Relaxed structures: YSi2

In YSi2, every Si atom was replaced by Ge or Pb. Each began in the structure of YSi2, and the atoms and the lattice relaxed within its symmetry.

YSi2 (Cmcm), relaxed in BEEF-vdW (VASP):
{"group": "Cmcm", "cell": {"a": 3.843, "b": 16.535, "c": 3.776}, "sites": [["Si", "4c", 0, 0.2519, 0.75], ["Si", "4c", 0, 0.4576, 0.25], ["Y", "4c", 0, 0.107, 0.25]]}

YGe2 (Cmcm), relaxed in r2SCAN (VASP):
{"group": "Cmcm", "cell": {"a": 3.988, "b": 16.635, "c": 3.879}, "sites": [["Ge", "4c", 0, 0.2537, 0.75], ["Ge", "4c", 0, 0.4524, 0.25], ["Y", "4c", 0, 0.1067, 0.25]]}

YGe2 (Cmcm), relaxed in PBEsol (VASP):
{"group": "Cmcm", "cell": {"a": 4.016, "b": 15.854, "c": 3.88}, "sites": [["Ge", "4c", 0, 0.2523, 0.25], ["Ge", "4c", 0, 0.4478, 0.75], ["Y", "4c", 0, 0.1034, 0.75]]}

YGe2 (Cmcm), relaxed in BEEF-vdW (VASP):
{"group": "Cmcm", "cell": {"a": 4.086, "b": 16.164, "c": 3.941}, "sites": [["Ge", "4c", 0, 0.2526, 0.75], ["Ge", "4c", 0, 0.448, 0.25], ["Y", "4c", 0, 0.1034, 0.25]]}

YPb2 (Cmcm), relaxed in r2SCAN (VASP):
{"group": "Cmcm", "cell": {"a": 4.518, "b": 16.883, "c": 4.488}, "sites": [["Pb", "4c", 0, 0.2518, 0.75], ["Pb", "4c", 0, 0.4341, 0.25], ["Y", "4c", 0, 0.0969, 0.25]]}

YPb2 (Cmcm), relaxed in PBEsol (VASP):
{"group": "Cmcm", "cell": {"a": 4.499, "b": 16.442, "c": 4.454}, "sites": [["Pb", "4c", 0, 0.2506, 0.75], ["Pb", "4c", 0, 0.4321, 0.25], ["Y", "4c", 0, 0.0955, 0.25]]}

YPb2 (Cmcm), relaxed in BEEF-vdW (VASP):
{"group": "Cmcm", "cell": {"a": 4.624, "b": 16.743, "c": 4.58}, "sites": [["Pb", "4c", 0, 0.2508, 0.75], ["Pb", "4c", 0, 0.4309, 0.25], ["Y", "4c", 0, 0.0935, 0.25]]}

YGe2 (Cmcm), held on the lattice of YSi2, relaxed in r2SCAN (VASP):
{"group": "Cmcm", "cell": {"a": 3.819, "b": 16.845, "c": 3.771}, "sites": [["Ge", "4c", 0, 0.2534, 0.75], ["Ge", "4c", 0, 0.4541, 0.25], ["Y", "4c", 0, 0.1087, 0.25]]}

YGe2 (Cmcm), held on the lattice of YSi2, relaxed in PBEsol (VASP):
{"group": "Cmcm", "cell": {"a": 3.828, "b": 16.165, "c": 3.763}, "sites": [["Ge", "4c", 0, 0.2523, 0.25], ["Ge", "4c", 0, 0.4504, 0.75], ["Y", "4c", 0, 0.1055, 0.75]]}

YGe2 (Cmcm), held on the lattice of YSi2, relaxed in BEEF-vdW (VASP):
{"group": "Cmcm", "cell": {"a": 3.843, "b": 16.534, "c": 3.776}, "sites": [["Ge", "4c", 0, 0.2527, 0.75], ["Ge", "4c", 0, 0.4512, 0.25], ["Y", "4c", 0, 0.1063, 0.25]]}
